Relaxed structures: InAl2N3

Films of InAl2N3 with (010) faces were cut to different thicknesses. Each has the bulk's composition, and bare surfaces. Indices refer to the conventional cell of the ordered crystal (Cc). On the cubic axes of the simpler crystal in which Al and In aren't told apart, (010) is of the type {110}. The in-plane lattice was held at the bulk's, and all atoms relaxed.

InAl2N3 (Cc), relaxed in HSE06:
{"group": "Cc", "cell": {"a": 5.58, "b": 9.709, "c": 5.549, "beta": 108.94}, "sites": [["Al", "4a", 0.002, 0.2554, 0.5032], ["Al", "4a", 0.4995, 0.0824, 0.5027], ["In", "4a", 0.0001, 0.0877, 0.0003], ["N", "4a", 0.094, 0.4188, 0.3657], ["N", "4a", 0.1405, 0.2687, 0.8687], ["N", "4a", 0.1467, 0.1006, 0.4031]]}

InAl2N3 (Cc), relaxed in PBEsol:
{"group": "Cc", "cell": {"a": 5.592, "b": 9.726, "c": 5.56, "beta": 108.98}, "sites": [["Al", "4a", 0, 0.4176, 0.0028], ["Al", "4a", 0.0016, 0.2554, 0.5033], ["In", "4a", 0.5, 0.4124, 0.5001], ["N", "4a", 0.0937, 0.4188, 0.3655], ["N", "4a", 0.1406, 0.2688, 0.8685], ["N", "4a", 0.147, 0.1007, 0.4033]]}

InAl2N3 (Cc), relaxed in r2SCAN+D3(BJ):
{"group": "Cc", "cell": {"a": 5.573, "b": 9.701, "c": 5.536, "beta": 108.88}, "sites": [["Al", "4a", 0.0019, 0.2556, 0.5034], ["Al", "4a", 0.4996, 0.0825, 0.5028], ["In", "4a", 0.4998, 0.4125, 0.4996], ["N", "4a", 0.0928, 0.419, 0.3655], ["N", "4a", 0.1411, 0.2691, 0.8687], ["N", "4a", 0.1475, 0.1014, 0.4036]]}

The (010) surface of InAl2N3 (Cc), 4.9 Å film, relaxed in HSE06:
12
Lattice="5.5487 0.0022 0 -1.8129 5.2771 0 0 0 16.2835" pbc="T T F"
N 1.941 0.793 6.59
N 3.647 3.198 6.581
In -1.711 5.215 6.582
Al 1.993 2.565 6.777
N 0.827 3.407 7.984
Al 2.745 0.04 8.144
Al 4.613 2.68 8.139
N 4.508 0.77 8.3
Al -1.688 5.202 9.507
N 1.779 0.559 9.703
In 1.97 2.578 9.701
N 3.809 3.432 9.694

The (010) surface of InAl2N3 (Cc), 4.9 Å film, relaxed in PBEsol:
12
Lattice="5.5604 0 0 -1.8188 5.2876 0 0 0 16.2835" pbc="T T F"
N 1.953 0.79 6.575
N 3.66 3.195 6.565
In -1.715 5.224 6.591
Al 1.991 2.573 6.768
N 0.82 3.419 7.978
Al 2.746 0.042 8.144
Al 4.617 2.686 8.139
N 4.51 0.775 8.306
Al -1.698 5.216 9.516
N 1.789 0.552 9.719
In 1.975 2.58 9.693
N 3.824 3.434 9.708

The (010) surface of InAl2N3 (Cc), 4.9 Å film, relaxed in r2SCAN:
12
Lattice="5.5542 0.0034 0 -1.8135 5.2876 0 0 0 16.2835" pbc="T T F"
N 1.949 0.796 6.591
N 3.653 3.2 6.579
In -1.714 5.227 6.572
Al 1.992 2.573 6.77
N 0.826 3.417 7.977
Al 2.749 0.04 8.145
Al 4.619 2.685 8.139
N 4.51 0.775 8.307
Al -1.691 5.215 9.514
N 1.782 0.554 9.704
In 1.97 2.585 9.712
N 3.819 3.442 9.693

The (010) surface of InAl2N3 (Cc), 4.9 Å film, relaxed in r2SCAN+D3(BJ):
12
Lattice="5.5357 0.0038 0 -1.8072 5.2714 0 0 0 16.2835" pbc="T T F"
N 1.945 0.791 6.587
N 3.645 3.189 6.576
In -1.715 5.215 6.568
Al 1.986 2.565 6.769
N 0.825 3.406 7.978
Al 2.739 0.041 8.145
Al 4.603 2.678 8.139
N 4.496 0.772 8.305
Al -1.686 5.199 9.515
N 1.781 0.551 9.708
In 1.957 2.581 9.716
N 3.809 3.428 9.696

The (010) surface of InAl2N3 (Cc), 9.7 Å film, relaxed in HSE06:
24
Lattice="5.5487 0.0022 0 -1.8129 5.2771 0 0 0 21.1467" pbc="T T F"
N 3.669 3.189 6.547
N 1.947 0.781 6.652
In -1.704 5.203 6.662
Al 2.027 2.549 6.784
N 0.851 3.395 7.95
Al 2.772 0.029 8.142
Al -0.912 2.655 8.057
N 4.54 0.762 8.307
N 3.821 3.427 9.594
In 1.849 2.653 9.746
Al 5.543 0.014 9.78
N 1.844 0.505 9.776
Al 2.769 0.013 11.367
N 4.618 0.506 11.371
In 4.623 2.654 11.4
N 1.047 3.426 11.553
N 1.766 0.761 12.84
Al -0.002 0.028 13.005
Al 1.862 2.657 13.09
N 3.625 3.396 13.197
Al -0.747 2.548 14.363
N 4.721 0.782 14.495
In 1.071 5.204 14.485
N 0.894 3.188 14.6

The (010) surface of InAl2N3 (Cc), 9.7 Å film, relaxed in PBEsol:
24
Lattice="5.5604 0 0 -1.8188 5.2876 0 0 0 21.1467" pbc="T T F"
N 3.683 3.187 6.529
N 1.958 0.775 6.633
In -1.709 5.211 6.663
Al 2.029 2.554 6.776
N 0.848 3.404 7.945
Al 2.776 0.029 8.137
Al -0.916 2.66 8.052
N 4.544 0.765 8.309
N 3.829 3.435 9.592
In 1.852 2.657 9.744
Al 5.552 0.017 9.78
N 1.845 0.505 9.773
Al 2.772 0.017 11.366
N 4.625 0.505 11.373
In 4.632 2.657 11.403
N 1.049 3.435 11.555
N 1.764 0.765 12.838
Al -0.005 0.029 13.009
Al 1.865 2.66 13.094
N 3.628 3.404 13.202
Al -0.751 2.554 14.371
N 4.738 0.775 14.514
In 1.071 5.211 14.484
N 0.903 3.187 14.617

The (010) surface of InAl2N3 (Cc), 9.7 Å film, relaxed in r2SCAN:
24
Lattice="5.5542 0.0034 0 -1.8135 5.2876 0 0 0 21.1467" pbc="T T F"
N 3.674 3.192 6.54
N 1.952 0.784 6.648
In -1.71 5.216 6.645
Al 2.027 2.557 6.771
N 0.851 3.404 7.941
Al 2.775 0.029 8.138
Al -0.911 2.661 8.051
N 4.543 0.768 8.309
N 3.829 3.439 9.587
In 1.851 2.656 9.746
Al 5.549 0.016 9.778
N 1.847 0.499 9.775
Al 2.772 0.014 11.369
N 4.624 0.501 11.371
In 4.628 2.658 11.401
N 1.052 3.437 11.56
N 1.766 0.766 12.838
Al -0.002 0.027 13.009
Al 1.866 2.663 13.096
N 3.628 3.406 13.206
Al -0.75 2.555 14.375
N 4.729 0.786 14.498
In 1.067 5.218 14.502
N 0.897 3.19 14.607

The (010) surface of InAl2N3 (Cc), 9.7 Å film, relaxed in r2SCAN+D3(BJ):
24
Lattice="5.5357 0.0038 0 -1.8072 5.2714 0 0 0 21.1467" pbc="T T F"
N 3.666 3.18 6.539
N 1.948 0.778 6.649
In -1.71 5.203 6.647
Al 2.02 2.549 6.773
N 0.85 3.393 7.946
Al 2.765 0.029 8.143
Al -0.908 2.654 8.055
N 4.528 0.766 8.314
N 3.816 3.429 9.587
In 1.843 2.649 9.748
Al 5.53 0.017 9.779
N 1.841 0.498 9.777
Al 2.763 0.015 11.368
N 4.609 0.5 11.37
In 4.611 2.65 11.399
N 1.048 3.427 11.56
N 1.76 0.765 12.833
Al -0.003 0.027 13.004
Al 1.86 2.656 13.092
N 3.618 3.395 13.201
Al -0.748 2.547 14.373
N 4.716 0.78 14.497
In 1.058 5.205 14.5
N 0.899 3.178 14.608

The (010) surface of InAl2N3 (Cc), 14.6 Å film, relaxed in HSE06:
36
Lattice="5.5487 0.0022 0 -1.8129 5.2771 0 0 0 26.0099" pbc="T T F"
N 3.675 3.183 6.556
N 1.954 0.774 6.651
In -1.697 5.198 6.661
Al 2.034 2.542 6.79
N 0.858 3.388 7.959
Al 2.779 0.023 8.142
Al -0.907 2.651 8.068
N 4.547 0.756 8.306
N 3.83 3.419 9.608
Al 0.002 0.006 9.774
N 1.851 0.5 9.774
In 1.858 2.647 9.755
Al 2.775 0.011 11.367
N 4.619 0.509 11.359
In 4.628 2.653 11.435
N 1.048 3.428 11.564
N 1.777 0.755 12.815
Al 0.001 0.022 12.945
Al 1.869 2.661 13.065
N 3.645 3.395 13.194
N 4.729 0.79 14.446
In 2.76 0.013 14.575
Al -0.906 2.648 14.643
N 0.939 3.147 14.65
Al 1.87 2.645 16.236
N 3.718 3.139 16.236
In 5.539 0.01 16.255
N 1.962 0.78 16.402
N 0.866 3.393 17.704
Al 2.774 0.013 17.942
Al -0.902 2.661 17.868
N 4.539 0.75 18.051
Al -1.647 5.18 19.22
In 1.984 2.56 19.349
N 3.822 3.414 19.359
N 1.807 0.544 19.454

The (010) surface of InAl2N3 (Cc), 14.6 Å film, relaxed in PBEsol:
36
Lattice="5.5604 0 0 -1.8188 5.2876 0 0 0 26.0099" pbc="T T F"
N 3.69 3.181 6.534
N 1.966 0.768 6.628
In -1.702 5.206 6.658
Al 2.036 2.547 6.778
N 0.856 3.396 7.951
Al 2.783 0.023 8.134
Al -0.91 2.656 8.058
N 4.551 0.758 8.304
N 3.838 3.427 9.601
In 1.861 2.65 9.748
Al 0.001 0.01 9.77
N 1.852 0.498 9.768
Al 2.78 0.013 11.364
N 4.627 0.508 11.358
In 4.635 2.657 11.431
N 1.05 3.435 11.56
N 1.779 0.757 12.814
Al 0.002 0.02 12.946
Al 1.873 2.664 13.064
N 3.65 3.4 13.196
N 4.74 0.791 14.449
In 2.764 0.013 14.579
Al -0.91 2.657 14.646
N 0.938 3.152 14.652
Al 1.872 2.654 16.24
N 3.723 3.142 16.242
In 5.551 0.007 16.262
N 1.967 0.784 16.409
N 0.861 3.402 17.706
Al -0.907 2.666 17.876
Al 2.78 0.012 17.951
N 4.545 0.752 18.059
Al -1.654 5.191 19.232
In 1.987 2.562 19.352
N 3.836 3.412 19.382
N 1.82 0.537 19.476

The (010) surface of InAl2N3 (Cc), 14.6 Å film, relaxed in r2SCAN:
36
Lattice="5.5542 0.0034 0 -1.8135 5.2876 0 0 0 26.0099" pbc="T T F"
N 3.68 3.186 6.543
N 1.959 0.778 6.642
In -1.704 5.211 6.639
Al 2.033 2.55 6.773
N 0.858 3.397 7.945
Al 2.782 0.023 8.133
Al -0.906 2.657 8.057
N 4.549 0.761 8.302
N 3.837 3.431 9.595
In 1.86 2.651 9.75
Al 0.003 0.006 9.766
N 1.854 0.494 9.768
Al 2.779 0.011 11.364
N 4.625 0.505 11.355
In 4.632 2.658 11.43
N 1.053 3.439 11.567
N 1.779 0.76 12.811
Al 0.003 0.021 12.943
Al 1.873 2.667 13.066
N 3.649 3.405 13.199
N 4.737 0.796 14.443
In 2.761 0.013 14.58
Al -0.905 2.654 14.646
N 0.942 3.147 14.655
Al 1.873 2.652 16.244
N 3.724 3.14 16.242
In 5.544 0.008 16.26
N 1.967 0.786 16.415
N 0.865 3.404 17.708
Al -0.902 2.665 17.877
Al 2.778 0.014 17.953
N 4.542 0.755 18.065
Al -1.651 5.192 19.237
In 1.98 2.569 19.371
N 3.829 3.423 19.368
N 1.81 0.541 19.466

The (010) surface of InAl2N3 (Cc), 14.6 Å film, relaxed in r2SCAN+D3(BJ):
36
Lattice="5.5357 0.0038 0 -1.8072 5.2714 0 0 0 26.0099" pbc="T T F"
N 1.955 0.772 6.65
N 3.673 3.175 6.55
In -1.704 5.198 6.647
Al 2.027 2.542 6.782
N 0.857 3.386 7.957
Al 2.772 0.022 8.144
Al -0.902 2.649 8.067
N 4.534 0.76 8.314
N 3.825 3.421 9.603
Al 0.003 0.007 9.773
N 1.848 0.492 9.775
In 1.852 2.643 9.759
Al 2.769 0.012 11.368
N 4.61 0.504 11.358
In 4.615 2.65 11.435
N 1.049 3.429 11.572
N 1.773 0.759 12.81
Al 0.003 0.021 12.943
Al 1.868 2.659 13.067
N 3.637 3.396 13.2
N 4.721 0.795 14.438
In 2.751 0.013 14.575
Al -0.902 2.646 14.642
N 0.939 3.138 14.652
Al 1.867 2.644 16.237
N 3.712 3.13 16.235
In 5.524 0.009 16.251
N 1.961 0.783 16.407
N 0.862 3.394 17.696
Al 2.769 0.015 17.942
Al -0.9 2.656 17.866
N 4.529 0.752 18.053
Al -1.645 5.176 19.228
In 1.968 2.565 19.363
N 3.82 3.409 19.36
N 1.809 0.537 19.46
